Relaxed structures: LaMg4Si3

In LaMg4Si3, one Si atom in 12 (8-fold site) was replaced by Ge, Sb or Bi. All runs used one cell of 32 atoms, in which the atoms and the lattice relaxed.

Ge substituting for Si (8-fold site) in LaMg4Si3 (P4/mmm), 1 in 12, relaxed in PBEsol (VASP):
{"group": "I4/mmm", "cell": {"a": 8.83, "c": 17.274}, "sites": [["Ge", "2a", 0, 0, 0], ["La", "4d", 0, 0.5, 0.25], ["La", "4e", 0, 0, 0.2498], ["Mg", "16n", 0, 0.2499, 0.4083], ["Mg", "16n", 0, 0.251, 0.092], ["Si", "2b", 0, 0, 0.5], ["Si", "4c", 0, 0.5, 0], ["Si", "16m", 0.25, 0.25, 0.3176]]}

Sb substituting for Si (8-fold site) in LaMg4Si3 (P4/mmm), 1 in 12, relaxed in PBEsol (VASP):
{"group": "I4/mmm", "cell": {"a": 8.857, "c": 17.487}, "sites": [["La", "4d", 0, 0.5, 0.25], ["La", "4e", 0, 0, 0.2504], ["Mg", "16n", 0, 0.2481, 0.4085], ["Mg", "16n", 0, 0.2616, 0.0971], ["Sb", "2a", 0, 0, 0], ["Si", "2b", 0, 0, 0.5], ["Si", "4c", 0, 0.5, 0], ["Si", "16m", 0.2484, 0.2484, 0.317]]}

Bi substituting for Si (8-fold site) in LaMg4Si3 (P4/mmm), 1 in 12, relaxed in PBEsol (VASP):
{"group": "I4/mmm", "cell": {"a": 8.869, "c": 17.55}, "sites": [["Bi", "2a", 0, 0, 0], ["La", "4d", 0, 0.5, 0.25], ["La", "4e", 0, 0, 0.2494], ["Mg", "16n", 0, 0.2478, 0.4083], ["Mg", "16n", 0, 0.2641, 0.0981], ["Si", "2b", 0, 0, 0.5], ["Si", "4c", 0, 0.5, 0], ["Si", "16m", 0.2481, 0.2481, 0.3168]]}
